Relaxed structures: Ti4VGe3

A uniaxial stress strained Ti4VGe3 along [110]. Positive strain is tensile. Indices refer to the conventional cell of the ordered crystal (I4/mcm). The atoms and the rest of the lattice relaxed, so that the only stress is the imposed one.

Ti4VGe3 (I4/mcm), relaxed in PBEsol (VASP):
{"group": "I4/mcm", "cell": {"a": 9.852, "c": 4.951}, "sites": [["Ge", "4a", 0, 0, 0.25], ["Ge", "8h", 0.1582, 0.3418, 0.5], ["Ti", "16k", 0.0799, 0.2225, 0], ["V", "4b", 0, 0.5, 0.25]]}

Ti4VGe3 (I4/mcm), -2.4% uniaxial strain along [110], relaxed in r2SCAN (VASP):
{"group": "Fmmm", "cell": {"a": 5.034, "b": 13.684, "c": 14.095}, "sites": [["Ge", "8f", 0.25, 0.25, 0.25], ["Ge", "8h", 0, 0.1581, 0.5], ["Ge", "8i", 0, 0, 0.158], ["Ti", "16m", 0, 0.0985, 0.3221], ["Ti", "16m", 0, 0.1796, 0.0988], ["V", "8g", 0.2465, 0, 0]]}

Ti4VGe3 (I4/mcm), -2.4% uniaxial strain along [110], relaxed in PBEsol (VASP):
{"group": "Fmmm", "cell": {"a": 4.978, "b": 13.599, "c": 14.01}, "sites": [["Ge", "8f", 0.25, 0.25, 0.25], ["Ge", "8h", 0, 0.1584, 0.5], ["Ge", "8i", 0, 0, 0.1583], ["Ti", "16m", 0, 0.0985, 0.3223], ["Ti", "16m", 0, 0.1795, 0.0989], ["V", "8g", 0.2463, 0, 0]]}

Ti4VGe3 (I4/mcm), -1.2% uniaxial strain along [110], relaxed in r2SCAN (VASP):
{"group": "Fmmm", "cell": {"a": 5.021, "b": 13.852, "c": 14.057}, "sites": [["Ge", "8f", 0.25, 0.25, 0.25], ["Ge", "8h", 0, 0.158, 0.5], ["Ge", "8i", 0, 0, 0.1579], ["Ti", "16m", 0, 0.0986, 0.3217], ["Ti", "16m", 0, 0.1792, 0.0987], ["V", "8g", 0.2483, 0, 0]]}

Ti4VGe3 (I4/mcm), -1.2% uniaxial strain along [110], relaxed in PBEsol (VASP):
{"group": "Fmmm", "cell": {"a": 4.964, "b": 13.766, "c": 13.97}, "sites": [["Ge", "8f", 0.25, 0.25, 0.25], ["Ge", "8h", 0, 0.1583, 0.5], ["Ge", "8i", 0, 0, 0.1583], ["Ti", "16m", 0, 0.0987, 0.3218], ["Ti", "16m", 0, 0.1791, 0.0989], ["V", "8g", 0.2482, 0, 0]]}

Ti4VGe3 (I4/mcm), +1.2% uniaxial strain along [110], relaxed in r2SCAN (VASP):
{"group": "Fmmm", "cell": {"a": 4.995, "b": 13.988, "c": 14.189}, "sites": [["Ge", "8f", 0.25, 0.25, 0.25], ["Ge", "8h", 0, 0.1578, 0], ["Ge", "8i", 0, 0, 0.3423], ["Ti", "16m", 0, 0.0987, 0.1784], ["Ti", "16m", 0, 0.1792, 0.4011], ["V", "8g", 0.2485, 0, 0.5]]}

Ti4VGe3 (I4/mcm), +1.2% uniaxial strain along [110], relaxed in PBEsol (VASP):
{"group": "Fmmm", "cell": {"a": 4.939, "b": 13.899, "c": 14.101}, "sites": [["Ge", "8f", 0.25, 0.25, 0.25], ["Ge", "8h", 0, 0.1582, 0], ["Ge", "8i", 0, 0, 0.3419], ["Ti", "16m", 0, 0.0988, 0.1783], ["Ti", "16m", 0, 0.1792, 0.401], ["V", "8g", 0.2483, 0, 0.5]]}

Ti4VGe3 (I4/mcm), +2.4% uniaxial strain along [110], relaxed in r2SCAN (VASP):
{"group": "Fmmm", "cell": {"a": 4.983, "b": 13.957, "c": 14.357}, "sites": [["Ge", "8f", 0.25, 0.25, 0.25], ["Ge", "8h", 0, 0.1579, 0], ["Ge", "8i", 0, 0, 0.3426], ["Ti", "16m", 0, 0.0987, 0.178], ["Ti", "16m", 0, 0.1797, 0.4009], ["V", "8g", 0.247, 0, 0.5]]}

Ti4VGe3 (I4/mcm), +2.4% uniaxial strain along [110], relaxed in PBEsol (VASP):
{"group": "Fmmm", "cell": {"a": 4.927, "b": 13.866, "c": 14.268}, "sites": [["Ge", "8f", 0.25, 0.25, 0.25], ["Ge", "8h", 0, 0.1583, 0], ["Ge", "8i", 0, 0, 0.3422], ["Ti", "16m", 0, 0.0988, 0.1779], ["Ti", "16m", 0, 0.1796, 0.4007], ["V", "8g", 0.2469, 0, 0.5]]}

Ti4VGe3 (I4/mcm), +2.4% uniaxial strain along [110], other dimensions held, relaxed in r2SCAN (VASP):
{"group": "Fmmm", "cell": {"a": 5.008, "b": 14.02, "c": 14.357}, "sites": [["Ge", "8f", 0.25, 0.25, 0.25], ["Ge", "8h", 0, 0.1577, 0], ["Ge", "8i", 0, 0, 0.3426], ["Ti", "16m", 0, 0.0988, 0.1782], ["Ti", "16m", 0, 0.1796, 0.401], ["V", "8g", 0.2474, 0, 0.5]]}

Ti4VGe3 (I4/mcm), +2.4% uniaxial strain along [110], other dimensions held, relaxed in PBEsol (VASP):
{"group": "Fmmm", "cell": {"a": 4.951, "b": 13.933, "c": 14.268}, "sites": [["Ge", "8f", 0.25, 0.25, 0.25], ["Ge", "8h", 0, 0.1581, 0], ["Ge", "8i", 0, 0, 0.3422], ["Ti", "16m", 0, 0.0989, 0.1781], ["Ti", "16m", 0, 0.1795, 0.4008], ["V", "8g", 0.2473, 0, 0.5]]}
